Relaxed structures: CaIrPtO6

In CaIrPtO6, every Ir atom was replaced by Co or Rh. Each began in the structure of CaIrPtO6, and the atoms and the lattice relaxed within its symmetry.

CaIrPtO6 (P312), spin-polarized, relaxed in r2SCAN (our DFT code):
{"group": "P312", "cell": {"a": 5.212, "c": 4.94}, "sites": [["Ca", "1a", 0, 0, 0], ["Ir", "1f", "2/3", "1/3", 0.5], ["O", "6l", 0.3682, 0.0083, 0.7132], ["Pt", "1d", "1/3", "2/3", 0.5]]}

CaIrPtO6 (P312), spin-polarized, relaxed in PBEsol (our DFT code):
{"group": "P312", "cell": {"a": 5.208, "c": 4.903}, "sites": [["Ca", "1a", 0, 0, 0], ["Ir", "1f", "2/3", "1/3", 0.5], ["O", "6l", 0.3679, 0.0068, 0.7143], ["Pt", "1d", "1/3", "2/3", 0.5]]}

CaIrPtO6 (P312), spin-polarized, relaxed in optB88-vdW (VASP):
{"group": "P312", "cell": {"a": 5.282, "c": 4.876}, "sites": [["Ca", "1a", 0, 0, 0], ["Ir", "1f", "2/3", "1/3", 0.5], ["O", "6l", 0.3676, 0.0065, 0.7186], ["Pt", "1d", "1/3", "2/3", 0.5]]}

CaIrPtO6 (P312), spin-polarized, relaxed in r2SCAN+rVV10 (our DFT code):
{"group": "P312", "cell": {"a": 5.205, "c": 4.882}, "sites": [["Ca", "1a", 0, 0, 0], ["Ir", "1f", "2/3", "1/3", 0.5], ["O", "6l", 0.3682, 0.0081, 0.7156], ["Pt", "1d", "1/3", "2/3", 0.5]]}

CaIrPtO6 (P312), spin-polarized, relaxed in SCAN+rVV10 (VASP):
{"group": "P312", "cell": {"a": 5.21, "c": 4.896}, "sites": [["Ca", "1a", 0, 0, 0], ["Ir", "1f", "2/3", "1/3", 0.5], ["O", "6l", 0.368, 0.0064, 0.7152], ["Pt", "1d", "1/3", "2/3", 0.5]]}

CaIrPtO6 (P312), spin-polarized, relaxed in HSE06 (our DFT code):
{"group": "P312", "cell": {"a": 5.183, "c": 4.995}, "sites": [["Ca", "1a", 0, 0, 0], ["Ir", "1f", "2/3", "1/3", 0.5], ["O", "6l", 0.3693, 0.0098, 0.7091], ["Pt", "1d", "1/3", "2/3", 0.5]]}

CaIrPtO6 (P312), spin-polarized, relaxed in vdW-DF2 (SIESTA):
{"group": "P312", "cell": {"a": 5.399, "c": 4.926}, "sites": [["Ca", "1a", 0, 0, 0], ["Ir", "1f", "2/3", "1/3", 0.5], ["O", "6l", 0.3692, 0.0089, 0.7204], ["Pt", "1d", "1/3", "2/3", 0.5]]}

CaCoPtO6 (P312), spin-polarized, relaxed in PBEsol (our DFT code):
{"group": "P312", "cell": {"a": 5.01, "c": 4.938}, "sites": [["Ca", "1a", 0, 0, 0], ["Co", "1f", "2/3", "1/3", 0.5], ["O", "6l", 0.3785, 0.0164, 0.7097], ["Pt", "1d", "1/3", "2/3", 0.5]]}

CaCoPtO6 (P312), spin-polarized, relaxed in optB88-vdW (VASP):
{"group": "P312", "cell": {"a": 5.074, "c": 4.92}, "sites": [["Ca", "1a", 0, 0, 0], ["Co", "1f", "2/3", "1/3", 0.5], ["O", "6l", 0.3786, 0.0166, 0.7135], ["Pt", "1d", "1/3", "2/3", 0.5]]}

CaCoPtO6 (P312), spin-polarized, relaxed in r2SCAN+rVV10 (our DFT code):
{"group": "P312", "cell": {"a": 5.002, "c": 4.93}, "sites": [["Ca", "1a", 0, 0, 0], ["Co", "1f", "2/3", "1/3", 0.5], ["O", "6l", 0.3783, 0.0164, 0.7106], ["Pt", "1d", "1/3", "2/3", 0.5]]}

CaCoPtO6 (P312), spin-polarized, relaxed in HSE06 (our DFT code) (doubtful: the run may have ended in a false, metastable or unconverged electronic or spin state):
{"group": "P312", "cell": {"a": 4.982, "c": 5.059}, "sites": [["Ca", "1a", 0, 0, 0], ["Co", "1f", "2/3", "1/3", 0.5], ["O", "6l", 0.3736, 0.0091, 0.7045], ["Pt", "1d", "1/3", "2/3", 0.5]]}

CaRhPtO6 (P312), spin-polarized, relaxed in PBEsol (our DFT code):
{"group": "P312", "cell": {"a": 5.174, "c": 4.902}, "sites": [["Ca", "1a", 0, 0, 0], ["O", "6l", 0.3685, 0.0033, 0.7157], ["Pt", "1d", "1/3", "2/3", 0.5], ["Rh", "1f", "2/3", "1/3", 0.5]]}

CaRhPtO6 (P312), spin-polarized, relaxed in optB88-vdW (VASP):
{"group": "P312", "cell": {"a": 5.241, "c": 4.878}, "sites": [["Ca", "1a", 0, 0, 0], ["O", "6l", 0.3688, 0.0043, 0.7195], ["Pt", "1d", "1/3", "2/3", 0.5], ["Rh", "1f", "2/3", "1/3", 0.5]]}

CaRhPtO6 (P312), spin-polarized, relaxed in r2SCAN+rVV10 (our DFT code):
{"group": "P312", "cell": {"a": 5.172, "c": 4.886}, "sites": [["Ca", "1a", 0, 0, 0], ["O", "6l", 0.3681, 0.0038, 0.7168], ["Pt", "1d", "1/3", "2/3", 0.5], ["Rh", "1f", "2/3", "1/3", 0.5]]}

CaRhPtO6 (P312), spin-polarized, relaxed in SCAN+rVV10 (VASP):
{"group": "P312", "cell": {"a": 5.173, "c": 4.9}, "sites": [["Ca", "1a", 0, 0, 0], ["O", "6l", 0.3683, 0.0032, 0.716], ["Pt", "1d", "1/3", "2/3", 0.5], ["Rh", "1f", "2/3", "1/3", 0.5]]}

CaRhPtO6 (P312), spin-polarized, relaxed in HSE06 (our DFT code):
{"group": "P312", "cell": {"a": 5.147, "c": 5.009}, "sites": [["Ca", "1a", 0, 0, 0], ["O", "6l", 0.3696, 0.0068, 0.7094], ["Pt", "1d", "1/3", "2/3", 0.5], ["Rh", "1f", "2/3", "1/3", 0.5]]}

CaRhPtO6 (P312), spin-polarized, relaxed in vdW-DF2 (SIESTA):
{"group": "P312", "cell": {"a": 5.375, "c": 4.924}, "sites": [["Ca", "1a", 0, 0, 0], ["O", "6l", 0.3675, 0.0033, 0.7225], ["Pt", "1d", "1/3", "2/3", 0.5], ["Rh", "1f", "2/3", "1/3", 0.5]]}

CaCoPtO6 (P312), held on the lattice of CaIrPtO6, spin-polarized, relaxed in r2SCAN (our DFT code):
{"group": "P312", "cell": {"a": 5.213, "c": 4.941}, "sites": [["Ca", "1a", 0, 0, 0], ["Co", "1f", "2/3", "1/3", 0.5], ["O", "6l", 0.381, 0.0151, 0.7045], ["Pt", "1d", "1/3", "2/3", 0.5]]}

CaCoPtO6 (P312), held on the lattice of CaIrPtO6, spin-polarized, relaxed in PBEsol (our DFT code):
{"group": "P312", "cell": {"a": 5.208, "c": 4.903}, "sites": [["Ca", "1a", 0, 0, 0], ["Co", "1f", "2/3", "1/3", 0.5], ["O", "6l", 0.3811, 0.0152, 0.7051], ["Pt", "1d", "1/3", "2/3", 0.5]]}

CaCoPtO6 (P312), held on the lattice of CaIrPtO6, spin-polarized, relaxed in optB88-vdW (VASP):
{"group": "P312", "cell": {"a": 5.282, "c": 4.876}, "sites": [["Ca", "1a", 0, 0, 0], ["Co", "1f", "2/3", "1/3", 0.5], ["O", "6l", 0.3806, 0.0154, 0.7093], ["Pt", "1d", "1/3", "2/3", 0.5]]}

CaCoPtO6 (P312), held on the lattice of CaIrPtO6, spin-polarized, relaxed in r2SCAN+rVV10 (our DFT code):
{"group": "P312", "cell": {"a": 5.205, "c": 4.882}, "sites": [["Ca", "1a", 0, 0, 0], ["Co", "1f", "2/3", "1/3", 0.5], ["O", "6l", 0.381, 0.0153, 0.7069], ["Pt", "1d", "1/3", "2/3", 0.5]]}

CaCoPtO6 (P312), held on the lattice of CaIrPtO6, spin-polarized, relaxed in HSE06 (our DFT code) (doubtful: the run may have ended in a false, metastable or unconverged electronic or spin state):
{"group": "P312", "cell": {"a": 5.183, "c": 4.995}, "sites": [["Ca", "1a", 0, 0, 0], ["Co", "1f", "2/3", "1/3", 0.5], ["O", "6l", 0.3749, 0.0056, 0.7015], ["Pt", "1d", "1/3", "2/3", 0.5]]}
